Pr2MnGe2 (P4/mbm)

The starting structure is that of MgTb2Ge2 (P4/mbm), with Tb replaced by Pr, and Mg replaced by Mn.

Method
VASP relaxed the atoms and the lattice in PBE, with PBE PAW potentials (Mn_pv, Ge_d, Pr_3), a 520 eV cutoff, Gaussian smearing of 0.1 eV and 4×4×6 k-points along the computed cell's own vectors. The spins are collinear and spin–orbit coupling is left out, so no moment has an orbital part. An atom's moment is the part within a sphere round it, so the atoms' moments needn't add up to the cell's. In a test, such moments on V to Ni lay typically 0.2 to 0.4 μB from measured ordered moments. In a test, a search of spin orders like the one below ended with antiparallel spins for three in four known antiferromagnets, and with parallel ones for seven in eight ferromagnets.

Computing times, on virtual CPUs of a shared Intel Xeon server
Method | k-points | Work | Runs | Total CPU time
PBE (VASP) | 4×4×6 | 1 cell of 10 atoms, relaxed | 7 | 7.4 h
A total includes any relaxation, mostly from another method's geometry, and further runs for band edges, spin states, other properties or references, whose cells and meshes can differ.

The 4f electrons of Pr are frozen in the core, as in Pr³⁺, so no computed moment includes theirs. By Hund's rules the free ion has 3.2 μB, from spin and orbit together, and a crystal's field can lower that. The PBE formation energy is against the pure elements, each relaxed by the same method, and has no fitted corrections. In a test on known compounds, such values lay typically 0.05 eV per atom from measured enthalpies, and over 0.18 in one case of ten. It doesn't show whether the crystal is stable against other compounds.

Structure
The crystal is tetragonal, P4/mbm (No. 127), with a = 7.252 Å, c = 4.541 Å. These and the sites are of the conventional cell, and the computed one has 10 atoms.

Element | Site | Position | Spin moment in PBE, without the 4f electrons of Pr (μB)
Mn | 2a | 0, 0, 0 | 3.91
Ge | 4g | 0.1284, 0.3716, 0 | −0.03
Pr | 4h | 0.3240, 0.1760, 1/2 | 0.00

Results
Property | Method and value
Net spin moment of the 10-atom cell, without the 4f electrons of Pr | PBE gives 8.16 μB
Formation energy | PBE gives −0.529 eV/atom
Volume | PBE gives 23.88 Å³ per atom

In PBE the state given has parallel spins, and no gap or one of under 0.1 eV. Its spins started with sizes of 4 μB on Mn. The crystal was first relaxed from a start with parallel spins, and two other patterns of signs were then tried at that geometry. The first state is the one given. The nearest other had antiparallel spins that cancel, and lay 4 meV per atom of Mn above it. So small a difference leaves the true order open. The relaxation kept the symmetry of the atoms and their starting spins. Any distortions of under 0.02 Å were then averaged out.